Relaxed structures: Sn2S3Te

The amount of Bi in Sn2S3Te was varied, by putting it in place of one Sn atom (next to 4 S and 2 Te) in cells of 24 and 12 atoms. In each cell the atoms and the lattice relaxed.

Sn2S3Te (Ima2), relaxed in PBEsol:
{"group": "Ima2", "cell": {"a": 7.632, "b": 10.635, "c": 7.432}, "sites": [["S", "4b", 0.25, 0.5076, 0.5003], ["S", "8c", 0.0129, 0.7439, 0.2572], ["Sn", "4a", 0, 0, 0.7619], ["Sn", "4b", 0.25, 0.7475, 0.0039], ["Te", "4b", 0.25, 0.0231, 0.4695]]}

Bi substituting for Sn (next to 4 S and 2 Te) in Sn2S3Te (Ima2), 12.5% Bi, relaxed in PBEsol:
24
Lattice="0 0 -7.4647 -7.4951 -0.1068 0 0.1396 10.9145 0" pbc="T T T"
S -1.74 0.202 -7.294
S -5.616 10.606 -7.294
S -3.583 2.828 -5.572
S 0.022 2.886 -5.564
S -7.377 7.922 -5.564
S -3.772 7.98 -5.572
Sn -3.678 5.404 -5.48
Sn 0.07 5.457 -5.466
Te -5.73 0.091 -4.047
Te -1.626 10.717 -4.047
Sn -1.776 2.691 -3.716
S -1.801 5.333 -3.719
S -5.554 5.474 -3.719
Sn -5.579 8.117 -3.716
S -3.56 2.734 -1.873
S -3.795 8.073 -1.873
S 0.03 2.619 -1.824
S -7.386 8.188 -1.824
Bi -3.748 -0.053 -1.735
Sn 0 0 -1.674
Te -5.573 5.138 -0.258
Te -1.782 5.669 -0.258
Sn -1.787 2.783 -0.009
Sn -5.569 8.024 -0.009

Bi substituting for Sn (next to 4 S and 2 Te) in Sn2S3Te (Ima2), 25% Bi, relaxed in PBEsol:
12
Lattice="0 0 -7.4248 3.8904 5.7124 -3.7124 3.5958 -5.4831 -3.7124" pbc="T T T"
Te 5.851 0.018 -11.492
S 3.577 -2.659 -9.334
S 3.909 2.888 -9.334
Bi 3.743 0.115 -9.243
Sn 1.865 -2.788 -7.423
Sn 5.622 3.017 -7.423
S 1.839 -0.157 -7.265
S 5.647 0.386 -7.265
S 3.606 -2.874 -5.483
S 3.88 3.103 -5.483
Te 1.635 0.212 -4.067
Sn 0 0 -1.573
